KrH2 (P42/mnm)

This crystal was derived from KrF2 (P42/mnm) by replacing F by H.

How was it computed?
r2SCAN+rVV10: meta-GGA DFT (our DFT code), gave the structure
G0W0@r2SCAN: many-body GW (VASP), at the r2SCAN+rVV10 geometry
rVV10: plane-wave DFT (our DFT code), relaxed for itself

Computing times, on virtual CPUs of a shared AMD EPYC server
Method | k-points | One run
r2SCAN+rVV10 (our DFT code) | 6×6×5 | 18 s on 1 CPU
r2SCAN+rVV10 (VASP) | 6×6×5 | not given
rVV10 (our DFT code) | 6×6×5 | 17 s on 1 CPU
HSE06 (VASP) | 3×3×3 | not given
G0W0@r2SCAN (VASP) | 3×3×2 | not given
evGW0@r2SCAN (VASP) | 2×2×2 | not given
G0W0+BSE (VASP) | 6×6×5 | not given
One run is the wall time to compute the 6-atom cell from scratch, at fixed geometry with those k-points, plus any analysis of its bands, orbitals and charges, which differs between methods. The time of a method with +BSE in its name includes its semilocal bands and screening, but not the run whose gap it borrows.

An atom moved by 0.9 Å as the cell relaxed, so its bonds may not be those that it was built with. A machine-learned potential finds that this structure, once disturbed, distorts and gains at least 75 meV per atom. The G0W0@r2SCAN k-mesh misses a band edge, which was reached by a step of 0.24 eV along the r2SCAN+rVV10 bands.

Where are the atoms?
data_KrH2
_symmetry_space_group_name_H-M 'P42/mnm'
_symmetry_Int_Tables_number 136
_cell_length_a 4.898
_cell_length_b 4.898
_cell_length_c 6.895
_cell_angle_alpha 90
_cell_angle_beta 90
_cell_angle_gamma 90
loop_
_atom_site_label
_atom_site_fract_x
_atom_site_fract_y
_atom_site_fract_z
H1 0.4464 0.4464 0
Kr1 0 0 0

What does the calculation predict?
Property | r2SCAN+rVV10 | G0W0@r2SCAN | rVV10
Band gap (eV) | 9.07 | 13.36 | 7.94
Formation energy (eV/atom) | 0.021 | n/a | 0.010
Volume per atom (Å³) | 27.57 | n/a | 25.00
Harmonic-mean electron mass (m_e) | 0.758 | n/a | 0.704

In r2SCAN+rVV10 the gap is direct; the valence edge is mainly Kr p. In VASP, r2SCAN+rVV10 gives a volume per atom of 26.16 Å³. The self-consistent evGW0@r2SCAN in the program VASP gives a band gap of 13.78 eV. Excitons were added by the Bethe-Salpeter equation (G0W0+BSE, in VASP), on r2SCAN bands moved rigidly to the gap of G0W0@r2SCAN. In tests, such excitons' binding energies lay 10 to 90% above those of published calculations. The ions are held still. In a polar crystal their screening weakens the real binding, at times severalfold if it is well under 1 eV. The equation's k-mesh and limited bands can put its refractive index 5% off, or 10% near the absorption edge. Too narrow a borrowed gap puts the excitons too low by as much, and an index too high. In G0W0+BSE, the lowest direct exciton's binding energy is 3.21 eV, the lowest bright exciton's energy is 10.15 eV and the mean refractive index at 589 nm is 1.30. The binding energy counts from the smallest direct gap, and that exciton is bright.

What is known of its stability?
At 0 K, r2SCAN+rVV10 finds it unstable, with imaginary vibration at the zone centre (down to 45i cm⁻¹). In r2SCAN+rVV10 it is unstable against its elements.